Relaxed structures: BaPt2As

In BaPt2As, every Ba atom was replaced by Ca or Sr. Each began in the structure of BaPt2As, and the atoms and the lattice relaxed within its symmetry.

BaPt2As (I-42d), relaxed in PBEsol:
{"group": "I-42d", "cell": {"a": 5.18, "c": 16.125}, "sites": [["As", "4b", 0, 0, 0.5], ["Ba", "4a", 0, 0, 0], ["Pt", "8d", 0.0237, 0.25, 0.625]]}

BaPt2As (I-42d), relaxed in HSE06:
{"group": "I-42d", "cell": {"a": 5.24, "c": 16.141}, "sites": [["As", "4b", 0, 0, 0.5], ["Ba", "4a", 0, 0, 0], ["Pt", "8d", 0.0152, 0.25, 0.625]]}

CaPt2As (I-42d), unstable to distortion according to a learned potential, relaxed in PBEsol:
{"group": "I-42d", "cell": {"a": 4.933, "c": 16.178}, "sites": [["As", "4b", 0, 0, 0.5], ["Ca", "4a", 0, 0, 0], ["Pt", "8d", 0.0638, 0.25, 0.625]]}

CaPt2As (I-42d), unstable to distortion according to a learned potential, relaxed in HSE06:
{"group": "I-42d", "cell": {"a": 5.007, "c": 16.152}, "sites": [["As", "4b", 0, 0, 0.5], ["Ca", "4a", 0, 0, 0], ["Pt", "8d", 0.0528, 0.25, 0.625]]}

SrPt2As (I-42d), unstable to distortion according to a learned potential, relaxed in PBEsol:
{"group": "I-42d", "cell": {"a": 5.077, "c": 16.131}, "sites": [["As", "4b", 0, 0, 0.5], ["Pt", "8d", 0.0386, 0.25, 0.625], ["Sr", "4a", 0, 0, 0]]}

SrPt2As (I-42d), unstable to distortion according to a learned potential, relaxed in HSE06:
{"group": "I-42d", "cell": {"a": 5.123, "c": 16.157}, "sites": [["As", "4b", 0, 0, 0.5], ["Pt", "8d", 0.034, 0.25, 0.625], ["Sr", "4a", 0, 0, 0]]}

CaPt2As (I-42d), held on the lattice of BaPt2As, relaxed in r2SCAN:
{"group": "I-42d", "cell": {"a": 5.23, "c": 16.168}, "sites": [["As", "4b", 0, 0, 0.5], ["Ca", "4a", 0, 0, 0], ["Pt", "8d", 0.035, 0.25, 0.625]]}

CaPt2As (I-42d), held on the lattice of BaPt2As, relaxed in PBEsol:
{"group": "I-42d", "cell": {"a": 5.18, "c": 16.126}, "sites": [["As", "4b", 0, 0, 0.5], ["Ca", "4a", 0, 0, 0], ["Pt", "8d", 0.0381, 0.25, 0.625]]}

CaPt2As (I-42d), held on the lattice of BaPt2As, relaxed in HSE06:
{"group": "I-42d", "cell": {"a": 5.239, "c": 16.141}, "sites": [["As", "4b", 0, 0, 0.5], ["Ca", "4a", 0, 0, 0], ["Pt", "8d", 0.0328, 0.25, 0.625]]}
